Zr2CoGe (P21/m)

The starting structure is a calculated one from the Alexandria database (agm003628766).

Method
The geometry is from r2SCAN (VASP, 500 eV cutoff) under symmetry constraints. Values from PBEsol (VASP) and the machine-learned potential PET-OMat-S follow a separate relaxation.

Computing times, on virtual CPUs of a shared AMD EPYC server
Method | k-points | One run
r2SCAN (VASP) | 8×11×6 | not given
r2SCAN (GPAW) | 8×11×6 | 11 min on 8 CPUs
PBEsol (VASP) | 8×11×6 | not given
PET-OMat-S | n/a | under 1 s on 1 CPU
One run is the wall time to compute the 8-atom cell from scratch, at fixed geometry with those k-points, plus any analysis of its bands, orbitals and charges, which differs between methods.

The properties listed below are for a state with no moment on Co. The density of states is a broadened average over interpolated bands, and can be 20% or more from the value at the Fermi level itself.

Structure
The crystal is monoclinic (P21/m). Its primitive cell in JSON:
{"lattice_angstrom": [[-1.9576, 5.0586, 0.0], [0.0, 0.0, 3.751], [7.4824, 0.0107, 0.0]], "species": ["Co", "Co", "Ge", "Ge", "Zr", "Zr", "Zr", "Zr"], "fractional": [[0.6565, 0.75, 0.2899], [0.3435, 0.25, 0.7101], [0.6628, 0.75, 0.7912], [0.3372, 0.25, 0.2088], [0.2088, 0.75, 0.4449], [0.7912, 0.25, 0.5551], [0.2213, 0.75, 0.9081], [0.7787, 0.25, 0.0919]]}

Properties
Formation energy (eV/atom): r2SCAN gives −0.606, PBEsol gives −0.663, PET-OMat-S gives −0.625
Volume per atom (Å³): r2SCAN gives 17.76, PBEsol gives 17.29, PET-OMat-S gives 17.93
Bulk modulus (GPa): PET-OMat-S gives 130
Density of states at E_F (states/eV per atom): r2SCAN gives 0.91, PBEsol gives 0.94

It has no band gap in r2SCAN, and the states at the Fermi level are mainly Zr d and Co d.

Stability
At 0 K, PET-OMat-S finds no imaginary vibration in a supercell of 32 atoms.